Relaxed structures: ScInF4

In ScInF4, every Sc atom was replaced by Y or Lu. Each began in the structure of ScInF4, and the atoms and the lattice relaxed within its symmetry.

YInF4 (C2/c), relaxed in PBEsol:
{"group": "C2/c", "cell": {"a": 13.634, "b": 5.546, "c": 6.124, "beta": 105.83}, "sites": [["F", "8f", 0.1021, 0.0874, 0.9576], ["F", "8f", 0.2041, 0.4542, 0.6844], ["In", "4e", 0, 0.2317, 0.25], ["Y", "4c", 0.25, 0.25, 0]]}

LuInF4 (C2/c), relaxed in PBEsol:
{"group": "C2/c", "cell": {"a": 13.559, "b": 5.453, "c": 6.031, "beta": 105.38}, "sites": [["F", "8f", 0.1032, 0.0909, 0.9543], ["F", "8f", 0.2049, 0.4555, 0.6865], ["In", "4e", 0, 0.2376, 0.25], ["Lu", "4c", 0.25, 0.25, 0]]}

YInF4 (C2/c), held on the lattice of ScInF4, relaxed in r2SCAN:
{"group": "C2/c", "cell": {"a": 13.424, "b": 5.235, "c": 5.734, "beta": 106.09}, "sites": [["F", "8f", 0.1019, 0.0749, 0.9784], ["F", "8f", 0.199, 0.4043, 0.6373], ["In", "4e", 0, 0.2661, 0.25], ["Y", "4c", 0.25, 0.25, 0]]}

YInF4 (C2/c), held on the lattice of ScInF4, relaxed in PBEsol:
{"group": "C2/c", "cell": {"a": 13.34, "b": 5.219, "c": 5.752, "beta": 104.91}, "sites": [["F", "8f", 0.1025, 0.0753, 0.9794], ["F", "8f", 0.1975, 0.4095, 0.644], ["In", "4e", 0, 0.2685, 0.25], ["Y", "4c", 0.25, 0.25, 0]]}
